Relaxed structures: SrNi2Ge

In SrNi2Ge, one Ni atom in 16 was replaced by Cu, Pd or Ag. All runs used one cell of 32 atoms, in which the atoms and the lattice relaxed.

SrNi2Ge (P63/mmc), relaxed in HSE06:
{"group": "P6_3/mmc", "cell": {"a": 4.11, "c": 10.377}, "sites": [["Ge", "2a", 0, 0, 0], ["Ni", "4f", "1/3", "2/3", 0.5334], ["Sr", "2c", "1/3", "2/3", 0.25]]}

SrNi2Ge (P63/mmc), relaxed in HSE12s:
{"group": "P6_3/mmc", "cell": {"a": 4.105, "c": 10.312}, "sites": [["Ge", "2a", 0, 0, 0], ["Ni", "4f", "1/3", "2/3", 0.5339], ["Sr", "2c", "1/3", "2/3", 0.25]]}

Cu substituting for Ni in SrNi2Ge (P63/mmc), 1 in 16, relaxed in r2SCAN:
{"group": "P3m1", "cell": {"a": 8.207, "c": 10.478}, "sites": [["Cu", "1a", 0, 0, 0.5377], ["Ge", "1b", "1/3", "2/3", 0.0014], ["Ge", "1b", "1/3", "2/3", 0.5048], ["Ge", "3d", 0.3331, 0.1665, 0.9995], ["Ge", "3d", 0.3378, 0.1689, 0.4949], ["Ni", "1a", 0, 0, 0.9662], ["Ni", "1c", "2/3", "1/3", 0.0302], ["Ni", "1c", "2/3", "1/3", 0.4615], ["Ni", "3d", 0.0001, 0.5, 0.968], ["Ni", "3d", 0.0002, 0.5001, 0.5325], ["Ni", "3d", 0.1664, 0.3328, 0.4705], ["Ni", "3d", 0.1666, 0.3331, 0.0329], ["Sr", "1a", 0, 0, 0.2483], ["Sr", "1c", "2/3", "1/3", 0.7478], ["Sr", "3d", 0.0002, 0.5001, 0.2495], ["Sr", "3d", 0.1686, 0.3373, 0.7529]]}

Cu substituting for Ni in SrNi2Ge (P63/mmc), 1 in 16, relaxed in PBEsol:
{"group": "P3m1", "cell": {"a": 8.169, "c": 10.361}, "sites": [["Cu", "1a", 0, 0, 0.5393], ["Ge", "1b", "1/3", "2/3", 0.0013], ["Ge", "1b", "1/3", "2/3", 0.5044], ["Ge", "3d", 0.3331, 0.1666, 0.9996], ["Ge", "3d", 0.3376, 0.1688, 0.4949], ["Ni", "1a", 0, 0, 0.9653], ["Ni", "1c", "2/3", "1/3", 0.0317], ["Ni", "1c", "2/3", "1/3", 0.4609], ["Ni", "3d", 0.0001, 0.5, 0.9669], ["Ni", "3d", 0.0001, 0.5, 0.5335], ["Ni", "3d", 0.1663, 0.3325, 0.4692], ["Ni", "3d", 0.1666, 0.3332, 0.0339], ["Sr", "1a", 0, 0, 0.2485], ["Sr", "1c", "2/3", "1/3", 0.748], ["Sr", "3d", 0.0003, 0.5001, 0.2495], ["Sr", "3d", 0.1687, 0.3374, 0.7528]]}

Cu substituting for Ni in SrNi2Ge (P63/mmc), 1 in 16, relaxed in r2SCAN+rVV10:
{"group": "P3m1", "cell": {"a": 8.18, "c": 10.406}, "sites": [["Cu", "1a", 0, 0, 0.5387], ["Ge", "1b", "1/3", "2/3", 0.0015], ["Ge", "1b", "1/3", "2/3", 0.5046], ["Ge", "3d", 0.3331, 0.1666, 0.9995], ["Ge", "3d", 0.3376, 0.1688, 0.4949], ["Ni", "1a", 0, 0, 0.9654], ["Ni", "1c", "2/3", "1/3", 0.0311], ["Ni", "1c", "2/3", "1/3", 0.4611], ["Ni", "3d", 0.0001, 0.5, 0.9673], ["Ni", "3d", 0.0001, 0.5001, 0.5332], ["Ni", "3d", 0.1664, 0.3328, 0.4697], ["Ni", "3d", 0.1666, 0.3331, 0.0335], ["Sr", "1a", 0, 0, 0.2485], ["Sr", "1c", "2/3", "1/3", 0.7479], ["Sr", "3d", 0.0003, 0.5002, 0.2495], ["Sr", "3d", 0.1687, 0.3373, 0.7528]]}

Cu substituting for Ni in SrNi2Ge (P63/mmc), 1 in 16, relaxed in HSE06:
{"group": "P3m1", "cell": {"a": 8.232, "c": 10.419}, "sites": [["Cu", "1a", 0, 0, 0.5394], ["Ge", "1b", "1/3", "2/3", 0.0019], ["Ge", "1b", "1/3", "2/3", 0.5056], ["Ge", "3d", 0.3333, 0.1667, 0.9993], ["Ge", "3d", 0.3395, 0.1697, 0.4947], ["Ni", "1a", 0, 0, 0.9655], ["Ni", "1c", "2/3", "1/3", 0.0304], ["Ni", "1c", "2/3", "1/3", 0.4575], ["Ni", "3d", 0.0001, 0.5001, 0.5328], ["Ni", "3d", 0.0003, 0.5001, 0.9666], ["Ni", "3d", 0.1664, 0.3328, 0.4708], ["Ni", "3d", 0.1665, 0.3329, 0.0345], ["Sr", "1a", 0, 0, 0.2476], ["Sr", "1c", "2/3", "1/3", 0.747], ["Sr", "3d", 0.0005, 0.5002, 0.2489], ["Sr", "3d", 0.169, 0.3381, 0.7541]]}

Cu substituting for Ni in SrNi2Ge (P63/mmc), 1 in 16, relaxed in HSE12s:
{"group": "P3m1", "cell": {"a": 8.225, "c": 10.357}, "sites": [["Cu", "1a", 0, 0, 0.5412], ["Ge", "1b", "1/3", "2/3", 0.0021], ["Ge", "1b", "1/3", "2/3", 0.5055], ["Ge", "3d", 0.3335, 0.1667, 0.9992], ["Ge", "3d", 0.3401, 0.17, 0.4948], ["Ni", "1a", 0, 0, 0.9658], ["Ni", "1c", "2/3", "1/3", 0.0301], ["Ni", "1c", "2/3", "1/3", 0.4562], ["Ni", "3d", 0.0003, 0.5002, 0.9661], ["Ni", "3d", 0.0005, 0.5002, 0.5326], ["Ni", "3d", 0.1663, 0.3327, 0.4709], ["Ni", "3d", 0.1664, 0.3328, 0.0351], ["Sr", "1a", 0, 0, 0.2478], ["Sr", "1c", "2/3", "1/3", 0.7462], ["Sr", "3d", 0.0006, 0.5003, 0.2486], ["Sr", "3d", 0.1692, 0.3385, 0.7545]]}

Pd substituting for Ni in SrNi2Ge (P63/mmc), 1 in 16, relaxed in r2SCAN:
{"group": "P3m1", "cell": {"a": 8.234, "c": 10.472}, "sites": [["Ge", "1b", "1/3", "2/3", 0.0004], ["Ge", "1b", "1/3", "2/3", 0.4989], ["Ge", "3d", 0.3334, 0.1667, 0.0001], ["Ge", "3d", 0.3416, 0.1708, 0.4961], ["Ni", "1a", 0, 0, 0.9709], ["Ni", "1c", "2/3", "1/3", 0.0299], ["Ni", "1c", "2/3", "1/3", 0.4646], ["Ni", "3d", 0, 0.5, 0.9679], ["Ni", "3d", 0.0014, 0.5007, 0.5301], ["Ni", "3d", 0.1666, 0.3332, 0.0322], ["Ni", "3d", 0.1686, 0.3371, 0.4668], ["Pd", "1a", 0, 0, 0.5532], ["Sr", "1a", 0, 0, 0.2533], ["Sr", "1c", "2/3", "1/3", 0.7482], ["Sr", "3d", 0.0001, 0.5001, 0.2487], ["Sr", "3d", 0.1682, 0.3365, 0.7516]]}

Pd substituting for Ni in SrNi2Ge (P63/mmc), 1 in 16, relaxed in PBEsol:
{"group": "P3m1", "cell": {"a": 8.195, "c": 10.355}, "sites": [["Ge", "1b", "1/3", "2/3", 0.0007], ["Ge", "1b", "1/3", "2/3", 0.4988], ["Ge", "3d", 0.3334, 0.1667, 0.0001], ["Ge", "3d", 0.3408, 0.1704, 0.4962], ["Ni", "1a", 0, 0, 0.9692], ["Ni", "1c", "2/3", "1/3", 0.0311], ["Ni", "1c", "2/3", "1/3", 0.4639], ["Ni", "3d", 0.0001, 0.5, 0.967], ["Ni", "3d", 0.0013, 0.5007, 0.5313], ["Ni", "3d", 0.1666, 0.3332, 0.0333], ["Ni", "3d", 0.1684, 0.3368, 0.4653], ["Pd", "1a", 0, 0, 0.5541], ["Sr", "1a", 0, 0, 0.2526], ["Sr", "1c", "2/3", "1/3", 0.7486], ["Sr", "3d", 0.0001, 0.5001, 0.2488], ["Sr", "3d", 0.1685, 0.3369, 0.7517]]}

Pd substituting for Ni in SrNi2Ge (P63/mmc), 1 in 16, relaxed in r2SCAN+rVV10:
{"group": "P3m1", "cell": {"a": 8.207, "c": 10.4}, "sites": [["Ge", "1b", "1/3", "2/3", 0.0006], ["Ge", "1b", "1/3", "2/3", 0.4991], ["Ge", "3d", 0.3334, 0.1667, 0.0001], ["Ge", "3d", 0.3414, 0.1707, 0.4959], ["Ni", "1a", 0, 0, 0.97], ["Ni", "1c", "2/3", "1/3", 0.0306], ["Ni", "1c", "2/3", "1/3", 0.4638], ["Ni", "3d", 0, 0.5, 0.9672], ["Ni", "3d", 0.0014, 0.5007, 0.5309], ["Ni", "3d", 0.1666, 0.3332, 0.033], ["Ni", "3d", 0.1685, 0.337, 0.466], ["Pd", "1a", 0, 0, 0.5542], ["Sr", "1a", 0, 0, 0.2532], ["Sr", "1c", "2/3", "1/3", 0.7483], ["Sr", "3d", 0.0002, 0.5001, 0.2487], ["Sr", "3d", 0.1684, 0.3367, 0.7517]]}

Pd substituting for Ni in SrNi2Ge (P63/mmc), 1 in 16, relaxed in HSE06:
{"group": "P3m1", "cell": {"a": 8.258, "c": 10.395}, "sites": [["Ge", "1b", "1/3", "2/3", 0.0001], ["Ge", "1b", "1/3", "2/3", 0.4964], ["Ge", "3d", 0.3331, 0.1666, 0.0002], ["Ge", "3d", 0.3429, 0.1714, 0.4979], ["Ni", "1a", 0, 0, 0.9694], ["Ni", "1c", "2/3", "1/3", 0.0308], ["Ni", "1c", "2/3", "1/3", 0.4633], ["Ni", "3d", 0.0018, 0.5009, 0.5311], ["Ni", "3d", 0.1667, 0.3334, 0.0338], ["Ni", "3d", 0.1682, 0.3364, 0.4658], ["Ni", "3d", 0.5, 0.0001, 0.9666], ["Pd", "1a", 0, 0, 0.5524], ["Sr", "1a", 0, 0, 0.252], ["Sr", "1c", "2/3", "1/3", 0.7486], ["Sr", "3d", 0.0002, 0.5001, 0.2486], ["Sr", "3d", 0.1683, 0.3365, 0.7518]]}

Pd substituting for Ni in SrNi2Ge (P63/mmc), 1 in 16, relaxed in HSE12s:
{"group": "P3m1", "cell": {"a": 8.248, "c": 10.33}, "sites": [["Ge", "1b", "1/3", "2/3", 0.0003], ["Ge", "1b", "1/3", "2/3", 0.4965], ["Ge", "3d", 0.3332, 0.1666, 0.0002], ["Ge", "3d", 0.343, 0.1715, 0.4978], ["Ni", "1a", 0, 0, 0.969], ["Ni", "1c", "2/3", "1/3", 0.0312], ["Ni", "1c", "2/3", "1/3", 0.4625], ["Ni", "3d", 0.0016, 0.5008, 0.5316], ["Ni", "3d", 0.1666, 0.3333, 0.0344], ["Ni", "3d", 0.1682, 0.3365, 0.4654], ["Ni", "3d", 0.5, 0, 0.966], ["Pd", "1a", 0, 0, 0.5529], ["Sr", "1a", 0, 0, 0.252], ["Sr", "1c", "2/3", "1/3", 0.7486], ["Sr", "3d", 0.0003, 0.5001, 0.2485], ["Sr", "3d", 0.1683, 0.3366, 0.7518]]}

Ag substituting for Ni in SrNi2Ge (P63/mmc), 1 in 16, relaxed in r2SCAN:
{"group": "P3m1", "cell": {"a": 8.241, "c": 10.507}, "sites": [["Ag", "1a", 0, 0, 0.5675], ["Ge", "1b", "1/3", "2/3", 0.003], ["Ge", "1b", "1/3", "2/3", 0.5049], ["Ge", "3d", 0.3331, 0.1666, 0.9995], ["Ge", "3d", 0.3441, 0.172, 0.4875], ["Ni", "1a", 0, 0, 0.9684], ["Ni", "1c", "2/3", "1/3", 0.0272], ["Ni", "1c", "2/3", "1/3", 0.4578], ["Ni", "3d", 0.0001, 0.5, 0.9682], ["Ni", "3d", 0.0011, 0.5006, 0.5297], ["Ni", "3d", 0.1664, 0.3328, 0.0333], ["Ni", "3d", 0.168, 0.336, 0.469], ["Sr", "1a", 0, 0, 0.2526], ["Sr", "1c", "2/3", "1/3", 0.7448], ["Sr", "3d", 0.0009, 0.5005, 0.2479], ["Sr", "3d", 0.1723, 0.3446, 0.7562]]}

Ag substituting for Ni in SrNi2Ge (P63/mmc), 1 in 16, relaxed in PBEsol:
{"group": "P3m1", "cell": {"a": 8.201, "c": 10.387}, "sites": [["Ag", "1a", 0, 0, 0.5683], ["Ge", "1b", "1/3", "2/3", 0.0031], ["Ge", "1b", "1/3", "2/3", 0.5045], ["Ge", "3d", 0.333, 0.1665, 0.9995], ["Ge", "3d", 0.3431, 0.1715, 0.4875], ["Ni", "1a", 0, 0, 0.9669], ["Ni", "1c", "2/3", "1/3", 0.0287], ["Ni", "1c", "2/3", "1/3", 0.4577], ["Ni", "3d", 0.0001, 0.5001, 0.9673], ["Ni", "3d", 0.0009, 0.5004, 0.5307], ["Ni", "3d", 0.1664, 0.3329, 0.0344], ["Ni", "3d", 0.1677, 0.3354, 0.4676], ["Sr", "1a", 0, 0, 0.2523], ["Sr", "1c", "2/3", "1/3", 0.7454], ["Sr", "3d", 0.0009, 0.5005, 0.2481], ["Sr", "3d", 0.1727, 0.3453, 0.7559]]}

Ag substituting for Ni in SrNi2Ge (P63/mmc), 1 in 16, relaxed in r2SCAN+rVV10:
{"group": "P3m1", "cell": {"a": 8.213, "c": 10.432}, "sites": [["Ag", "1a", 0, 0, 0.5685], ["Ge", "1b", "1/3", "2/3", 0.0033], ["Ge", "1b", "1/3", "2/3", 0.5047], ["Ge", "3d", 0.333, 0.1665, 0.9994], ["Ge", "3d", 0.3438, 0.1719, 0.4875], ["Ni", "1a", 0, 0, 0.9671], ["Ni", "1c", "2/3", "1/3", 0.0281], ["Ni", "1c", "2/3", "1/3", 0.4575], ["Ni", "3d", 0.0001, 0.5001, 0.9676], ["Ni", "3d", 0.0011, 0.5005, 0.5305], ["Ni", "3d", 0.1664, 0.3328, 0.034], ["Ni", "3d", 0.1679, 0.3358, 0.4682], ["Sr", "1a", 0, 0, 0.2525], ["Sr", "1c", "2/3", "1/3", 0.745], ["Sr", "3d", 0.001, 0.5005, 0.248], ["Sr", "3d", 0.1725, 0.3451, 0.756]]}

Ag substituting for Ni in SrNi2Ge (P63/mmc), 1 in 16, relaxed in HSE06:
{"group": "P3m1", "cell": {"a": 8.266, "c": 10.445}, "sites": [["Ag", "1a", 0, 0, 0.5666], ["Ge", "1b", "1/3", "2/3", 0.0034], ["Ge", "1b", "1/3", "2/3", 0.5043], ["Ge", "3d", 0.3334, 0.1667, 0.9992], ["Ge", "3d", 0.346, 0.173, 0.4894], ["Ni", "1a", 0, 0, 0.9678], ["Ni", "1c", "2/3", "1/3", 0.0273], ["Ni", "1c", "2/3", "1/3", 0.4543], ["Ni", "3d", 0.0004, 0.5002, 0.9667], ["Ni", "3d", 0.0013, 0.5007, 0.5297], ["Ni", "3d", 0.1663, 0.3326, 0.0352], ["Ni", "3d", 0.1676, 0.3352, 0.4689], ["Sr", "1a", 0, 0, 0.2512], ["Sr", "1c", "2/3", "1/3", 0.7445], ["Sr", "3d", 0.0011, 0.5005, 0.2472], ["Sr", "3d", 0.1725, 0.345, 0.7572]]}

Ag substituting for Ni in SrNi2Ge (P63/mmc), 1 in 16, relaxed in HSE12s:
{"group": "P3m1", "cell": {"a": 8.26, "c": 10.38}, "sites": [["Ag", "1a", 0, 0, 0.5668], ["Ge", "1b", "1/3", "2/3", 0.0035], ["Ge", "1b", "1/3", "2/3", 0.5041], ["Ge", "3d", 0.3335, 0.1668, 0.9991], ["Ge", "3d", 0.3466, 0.1733, 0.4898], ["Ni", "1a", 0, 0, 0.968], ["Ni", "1c", "2/3", "1/3", 0.0271], ["Ni", "1c", "2/3", "1/3", 0.4534], ["Ni", "3d", 0.0004, 0.5002, 0.9661], ["Ni", "3d", 0.0015, 0.5007, 0.5298], ["Ni", "3d", 0.1662, 0.3324, 0.0358], ["Ni", "3d", 0.1676, 0.3352, 0.4687], ["Sr", "1a", 0, 0, 0.2512], ["Sr", "1c", "2/3", "1/3", 0.7439], ["Sr", "3d", 0.0012, 0.5006, 0.2471], ["Sr", "3d", 0.1726, 0.3453, 0.7575]]}
